Rb2NaAgF6 (Fm-3m)

Rb2NaAgF6 was built from Rb2NaCuF6 (Fm-3m) by replacing Cu by Ag.

Method
The geometry is from r2SCAN (our DFT code, 500 eV cutoff) under symmetry constraints. Values from the hybrid HSE06 (our DFT code) and PBEsol (our DFT code) follow a separate relaxation.

Computing times, on virtual CPUs of a shared AMD EPYC server
Method | k-points | One run
r2SCAN (our DFT code) | 6×6×6 | 21 s on 1 CPU
PBEsol (our DFT code) | 6×6×6 | 13 s on 1 CPU
MS-PBEl (VASP) | 6×6×6 | not given
rSCAN (VASP) | 6×6×6 | not given
HSE06 (our DFT code) | 6×6×6 | 39 s on 4 CPUs
One run is the wall time to compute the 10-atom cell from scratch, at fixed geometry with those k-points, plus any analysis of its bands, orbitals and charges, which differs between methods.

HSE06 tends to make a metal's bands too wide and its moments too large, so a GGA is often nearer to measurement. The density of states is a broadened average over interpolated bands, and can be 20% or more from the value at the Fermi level itself.

Structure
The crystal is cubic (Fm-3m). Its primitive cell in extended XYZ format, in Å:
10
Lattice="0 4.3089 4.3089 4.3089 0 4.3089 4.3089 4.3089 0" pbc="T T T"
F 2.229 4.309 4.309
F 6.389 4.309 4.309
F 4.309 2.229 4.309
F 4.309 6.389 4.309
F 4.309 4.309 2.229
F 4.309 4.309 6.389
Na 0 0 0
Ag 4.309 4.309 4.309
Rb 2.154 2.154 2.154
Rb 6.463 6.463 6.463

Properties
Property | Method and value
Formation energy (eV/atom) | r2SCAN gives −2.301, HSE06 gives −2.035, PBEsol gives −2.101
Volume per atom (Å³) | r2SCAN gives 16.00, HSE06 gives 16.49, PBEsol gives 16.08
Density of states at E_F (states/eV per atom) | r2SCAN gives 0.92, HSE06 gives 0.85, PBEsol gives 0.91
Highest phonon at Γ (cm⁻¹) | r2SCAN gives 466, HSE06 gives 441, PBEsol gives 457

It has no band gap in r2SCAN, and the states at the Fermi level are mainly F p and Ag d. It has none in HSE06 either. LDA in the program VASP disagrees on the volume per atom, giving 14.83 Å³. The hybrid HISS in our DFT code has no result, as its electronic state failed the program's own checks.

Stability
At 0 K, r2SCAN finds it unstable, with imaginary vibration at the zone centre (down to 111i cm⁻¹), though PBEsol in the program GPAW finds no imaginary vibration at the zone centre.